Crystal record: CsRbRhCl4Br2 (I-4m2)

This crystal was modelled from Rb2RuCl4Br2 (I4/mmm) by replacing 50% of the Rb by Cs in an ordered pattern, then replacing Ru by Rh.

Method
The geometry is from PBEsol (our DFT code, 420 eV cutoff) under symmetry constraints. Values from the machine-learned potential PET-OMat-S and r2SCAN (our DFT code) follow a separate relaxation.

Computing times, on virtual CPUs of a shared AMD EPYC server
Method | k-points | One run
PBEsol (our DFT code) | 6×6×6 | 86 s on 1 CPU
r2SCAN (our DFT code) | 6×6×6 | 89 s on 1 CPU
MS-PBEl (VASP) | 6×6×6 | not given
HSEsol (VASP) | 3×3×3 | not given
PET-OMat-S | n/a | under 1 s on 1 CPU
PBEsol+DMFT (w2dynamics) | 6×6×6 | not given
One run is the wall time to compute the 9-atom cell from scratch, at fixed geometry with those k-points, plus any analysis of its bands, orbitals and charges, which differs between methods. DMFT's k-points and times are for primitive cells, which can have fewer atoms, and one run covers its bands and all the iterations of its loop.

The formation energy's elemental references include the Br2 molecule. Bulk CsRbRhCl4Br2 was computed with parallel spins. At its relaxed geometry under PBEsol, the lower of two antiparallel starts ends about 15 meV per magnetic atom higher, and no other order was tried. A review of the runs doubts the band gap from HSEsol (VASP), as the run may have ended in a false, metastable or unconverged electronic or spin state.

Properties
Property | PBEsol | PET-OMat-S | r2SCAN
Formation energy (eV/atom) | −1.253 | −1.324 | −1.418
Spin moment per atom (μB) | 0.11 | n/a | 0.11
Volume per atom (Å³) | 28.59 | 32.15 | 29.91
Bulk modulus (GPa) | 13 | 10 | n/a

It has no band gap in PBEsol, and the states at the Fermi level are mainly Rh d, Cl p and Br p. The hybrid HSE06 in our DFT code has no result, as its electronic state failed the program's own checks. The hybrid HSE06 in the program VASP has no result, as it failed a test of convergence. Dynamical mean-field theory (PBEsol+DMFT in w2dynamics; U = 4.5 eV and J = 0.67 eV on Rh d; a static U of 3 eV on Br p and 4 eV on Cl p) describes the paramagnet at 600 K. Such results depend on U and J, and some true Mott insulators stay metals. The paramagnet is a bad metal, in which d electrons of Rh scatter too strongly to form quasiparticles, so it has no mass enhancement. It has unscreened d moments of up to 0.7 μB.

Stability
At 0 K, PBEsol finds no imaginary vibration at the zone centre, though r2SCAN finds it unstable, with imaginary vibration at the zone centre (down to 79i cm⁻¹).

Structure
The crystal is tetragonal (I-4m2). Its primitive cell in extended XYZ format, in Å:
9
Lattice="-3.6531 3.6531 4.8211 3.6531 -3.6531 4.8211 3.6531 3.6531 -4.8211" pbc="T T T"
Cl 1.641 1.641 0
Cl 2.012 2.012 4.821
Cl 2.012 -2.012 4.821
Cl -2.012 2.012 4.821
Br 0 0 2.452
Br 0 0 7.19
Cs 0 3.653 2.411
Rb 3.653 0 2.411
Rh 0 0 0